Relaxed structures: Cu6SnO8

In Cu6SnO8 at 6 GPa, every Sn atom was replaced by Si, Ge or Pb. Each began in the structure of Cu6SnO8, and the atoms and the lattice relaxed at 6 GPa within its symmetry.

Cu6SnO8 (Fm-3m), at 6 GPa, relaxed in rMS-RPBEl (VASP):
{"group": "Fm-3m", "cell": {"a": 9.122}, "sites": [["Cu", "24d", 0, 0.25, 0.25], ["O", "32f", 0.1401, 0.1401, 0.1401], ["Sn", "4a", 0, 0, 0]]}

Cu6SnO8 (Fm-3m), at 6 GPa, relaxed in optB88-vdW (SIESTA):
{"group": "Fm-3m", "cell": {"a": 9.151}, "sites": [["Cu", "24d", 0, 0.25, 0.25], ["O", "32f", 0.1409, 0.1409, 0.1409], ["Sn", "4a", 0, 0, 0]]}

Cu6SiO8 (Fm-3m), at 6 GPa, relaxed in r2SCAN (VASP):
{"group": "Fm-3m", "cell": {"a": 8.841}, "sites": [["Cu", "24d", 0, 0.25, 0.25], ["O", "32f", 0.1328, 0.1328, 0.1328], ["Si", "4a", 0, 0, 0]]}

Cu6SiO8 (Fm-3m), at 6 GPa, relaxed in PBEsol (VASP):
{"group": "Fm-3m", "cell": {"a": 8.826}, "sites": [["Cu", "24d", 0, 0.25, 0.25], ["O", "32f", 0.1329, 0.1329, 0.1329], ["Si", "4a", 0, 0, 0]]}

Cu6SiO8 (Fm-3m), at 6 GPa, relaxed in rMS-RPBEl (VASP):
{"group": "Fm-3m", "cell": {"a": 8.921}, "sites": [["Cu", "24d", 0, 0.25, 0.25], ["O", "32f", 0.1326, 0.1326, 0.1326], ["Si", "4a", 0, 0, 0]]}

Cu6SiO8 (Fm-3m), at 6 GPa, relaxed in optB88-vdW (SIESTA):
{"group": "Fm-3m", "cell": {"a": 8.948}, "sites": [["Cu", "24d", 0, 0.25, 0.25], ["O", "32f", 0.1329, 0.1329, 0.1329], ["Si", "4a", 0, 0, 0]]}

Cu6GeO8 (Fm-3m), at 6 GPa, relaxed in r2SCAN (VASP):
{"group": "Fm-3m", "cell": {"a": 8.919}, "sites": [["Cu", "24d", 0, 0.25, 0.25], ["Ge", "4a", 0, 0, 0], ["O", "32f", 0.1367, 0.1367, 0.1367]]}

Cu6GeO8 (Fm-3m), at 6 GPa, relaxed in PBEsol (VASP):
{"group": "Fm-3m", "cell": {"a": 8.906}, "sites": [["Cu", "24d", 0, 0.25, 0.25], ["Ge", "4a", 0, 0, 0], ["O", "32f", 0.137, 0.137, 0.137]]}

Cu6GeO8 (Fm-3m), at 6 GPa, relaxed in rMS-RPBEl (VASP):
{"group": "Fm-3m", "cell": {"a": 9.006}, "sites": [["Cu", "24d", 0, 0.25, 0.25], ["Ge", "4a", 0, 0, 0], ["O", "32f", 0.1368, 0.1368, 0.1368]]}

Cu6GeO8 (Fm-3m), at 6 GPa, relaxed in optB88-vdW (SIESTA):
{"group": "Fm-3m", "cell": {"a": 9.034}, "sites": [["Cu", "24d", 0, 0.25, 0.25], ["Ge", "4a", 0, 0, 0], ["O", "32f", 0.1375, 0.1375, 0.1375]]}

Cu6PbO8 (Fm-3m), at 6 GPa, relaxed in r2SCAN (VASP):
{"group": "Fm-3m", "cell": {"a": 9.127}, "sites": [["Cu", "24d", 0, 0.25, 0.25], ["O", "32f", 0.1441, 0.1441, 0.1441], ["Pb", "4a", 0, 0, 0]]}

Cu6PbO8 (Fm-3m), at 6 GPa, relaxed in PBEsol (VASP):
{"group": "Fm-3m", "cell": {"a": 9.106}, "sites": [["Cu", "24d", 0, 0.25, 0.25], ["O", "32f", 0.1443, 0.1443, 0.1443], ["Pb", "4a", 0, 0, 0]]}

Cu6PbO8 (Fm-3m), at 6 GPa, relaxed in rMS-RPBEl (VASP):
{"group": "Fm-3m", "cell": {"a": 9.211}, "sites": [["Cu", "24d", 0, 0.25, 0.25], ["O", "32f", 0.1441, 0.1441, 0.1441], ["Pb", "4a", 0, 0, 0]]}

Cu6PbO8 (Fm-3m), at 6 GPa, relaxed in optB88-vdW (SIESTA):
{"group": "Fm-3m", "cell": {"a": 9.238}, "sites": [["Cu", "24d", 0, 0.25, 0.25], ["O", "32f", 0.1448, 0.1448, 0.1448], ["Pb", "4a", 0, 0, 0]]}
